Computed properties of NaSrGaF6 (P312)

The starting structure is a calculated one from the Alexandria database (agm005087329).

HSE06: hybrid DFT (our DFT code), gave the structure
SevenNet-0: machine-learned potential, relaxed for itself
PBEsol: plane-wave DFT (our DFT code), relaxed for itself

Computing times, on virtual CPUs of a shared AMD EPYC server
Method | k-points | One run
HSE06 (our DFT code) | 5×5×5 | 57 s on 2 CPUs
HSE06 (VASP) | 3×3×3 | not given
PBEsol (our DFT code) | 5×5×5 | 20 s on 1 CPU
r2SCAN (our DFT code) | 5×5×5 | 34 s on 1 CPU
SCAN (GPAW) | 5×5×5 | not given
mTASK (VASP) | 5×5×5 | not given
DD-RSH-CAM (VASP) | 3×3×3 | not given
SevenNet-0 | n/a | under 1 s on 1 CPU
One run is the wall time to compute the 9-atom cell from scratch, at fixed geometry with those k-points, plus any analysis of its bands, orbitals and charges, which differs between methods. One run of DD-RSH-CAM (VASP) leaves out the run for its permittivity. Semilocal runs correct the energies, forces and stresses of HSE06 (VASP) for a coarse k-mesh, and a single run's time leaves them out.

The crystal is trigonal (P312). Its primitive cell in extended XYZ format, in Å:
9
Lattice="5.4917 0 0 -2.7459 4.756 0 0 0 5.0798" pbc="T T T"
F 1.966 0.229 3.997
F 4.311 1.588 3.997
F 1.961 2.939 3.997
F 3.531 2.939 1.083
F 3.526 0.229 1.083
F 1.181 1.588 1.083
Na 0 0 0
Ga 2.746 1.585 0
Sr 0 3.171 2.54

Na has 6 F at 2.26 Å; Sr has 6 F at 2.45 Å; Ga has 6 F at 1.90 Å.

Property | HSE06 | SevenNet-0 | PBEsol
Formation energy (eV/atom) | −3.278 | −3.110 | −3.137
Bulk modulus (GPa) | n/a | 53 | 57
Shear modulus (GPa) | n/a | 24 | 25

At 0 K, PBEsol finds no imaginary vibration at the zone centre.